Relaxed structures: Co2Ni3Si10

Biaxial strain was applied to Co2Ni3Si10 in the (001) plane. Positive strain is tensile. Indices refer to the conventional cell of the ordered crystal (Immm). On the cubic axes of the simpler crystal in which Co and Ni aren't told apart, (001) is of the type {110}. The atoms and the rest of the lattice relaxed, so that the only stress is the imposed one.

Co2Ni3Si10 (Immm), relaxed in r2SCAN (VASP):
{"group": "Immm", "cell": {"a": 3.775, "b": 5.332, "c": 18.886}, "sites": [["Co", "4i", 0, 0, 0.1992], ["Ni", "2a", 0, 0, 0], ["Ni", "4i", 0, 0, 0.4012], ["Si", "4h", 0, 0.2515, 0.5], ["Si", "8l", 0, 0.2486, 0.1019], ["Si", "8l", 0, 0.251, 0.2984]]}

Co2Ni3Si10 (Immm), -1.2% biaxial strain in the (001) plane, relaxed in r2SCAN (VASP):
{"group": "Immm", "cell": {"a": 3.73, "b": 5.268, "c": 19.048}, "sites": [["Co", "4i", 0, 0, 0.1992], ["Ni", "2a", 0, 0, 0], ["Ni", "4i", 0, 0, 0.4013], ["Si", "4h", 0, 0.2491, 0.5], ["Si", "8l", 0, 0.2463, 0.1019], ["Si", "8l", 0, 0.2482, 0.2984]]}

Co2Ni3Si10 (Immm), -1.2% biaxial strain in the (001) plane, relaxed in PBEsol (VASP):
{"group": "Immm", "cell": {"a": 3.731, "b": 5.272, "c": 19.058}, "sites": [["Co", "4i", 0, 0, 0.1992], ["Ni", "2a", 0, 0, 0], ["Ni", "4i", 0, 0, 0.4012], ["Si", "4h", 0, 0.249, 0.5], ["Si", "8l", 0, 0.2463, 0.1019], ["Si", "8l", 0, 0.2485, 0.2984]]}

Co2Ni3Si10 (Immm), +1.2% biaxial strain in the (001) plane, relaxed in r2SCAN (VASP):
{"group": "Immm", "cell": {"a": 3.82, "b": 5.396, "c": 18.73}, "sites": [["Co", "4i", 0, 0, 0.1993], ["Ni", "2a", 0, 0, 0], ["Ni", "4i", 0, 0, 0.4011], ["Si", "4h", 0, 0.2539, 0.5], ["Si", "8l", 0, 0.2509, 0.102], ["Si", "8l", 0, 0.2537, 0.2983]]}

Co2Ni3Si10 (Immm), +1.2% biaxial strain in the (001) plane, relaxed in PBEsol (VASP):
{"group": "Immm", "cell": {"a": 3.822, "b": 5.4, "c": 18.73}, "sites": [["Co", "4i", 0, 0, 0.1994], ["Ni", "2a", 0, 0, 0], ["Ni", "4i", 0, 0, 0.401], ["Si", "4h", 0, 0.2538, 0.5], ["Si", "8l", 0, 0.2509, 0.102], ["Si", "8l", 0, 0.2539, 0.2983]]}

Co2Ni3Si10 (Immm), +2.4% biaxial strain in the (001) plane, relaxed in r2SCAN (VASP):
{"group": "Immm", "cell": {"a": 3.865, "b": 5.46, "c": 18.572}, "sites": [["Co", "4i", 0, 0, 0.1994], ["Ni", "2a", 0, 0, 0], ["Ni", "4i", 0, 0, 0.4011], ["Si", "4h", 0, 0.2566, 0.5], ["Si", "8l", 0, 0.2533, 0.102], ["Si", "8l", 0, 0.2564, 0.2983]]}

Co2Ni3Si10 (Immm), +2.4% biaxial strain in the (001) plane, relaxed in PBEsol (VASP):
{"group": "Immm", "cell": {"a": 3.867, "b": 5.464, "c": 18.568}, "sites": [["Co", "4i", 0, 0, 0.1995], ["Ni", "2a", 0, 0, 0], ["Ni", "4i", 0, 0, 0.401], ["Si", "4h", 0, 0.2564, 0.5], ["Si", "8l", 0, 0.2533, 0.102], ["Si", "8l", 0, 0.2565, 0.2983]]}

Co2Ni3Si10 (Immm), +2.4% biaxial strain in the (001) plane, other dimensions held, relaxed in r2SCAN (VASP):
{"group": "Immm", "cell": {"a": 3.865, "b": 5.46, "c": 18.883}, "sites": [["Co", "4i", 0, 0, 0.1994], ["Ni", "2a", 0, 0, 0], ["Ni", "4i", 0, 0, 0.4011], ["Si", "4h", 0, 0.2543, 0.5], ["Si", "8l", 0, 0.2512, 0.1021], ["Si", "8l", 0, 0.2544, 0.2982]]}

Co2Ni3Si10 (Immm), +2.4% biaxial strain in the (001) plane, other dimensions held, relaxed in PBEsol (VASP):
{"group": "Immm", "cell": {"a": 3.867, "b": 5.464, "c": 18.892}, "sites": [["Co", "4i", 0, 0, 0.1994], ["Ni", "2a", 0, 0, 0], ["Ni", "4i", 0, 0, 0.401], ["Si", "4h", 0, 0.254, 0.5], ["Si", "8l", 0, 0.2511, 0.1021], ["Si", "8l", 0, 0.2544, 0.2982]]}
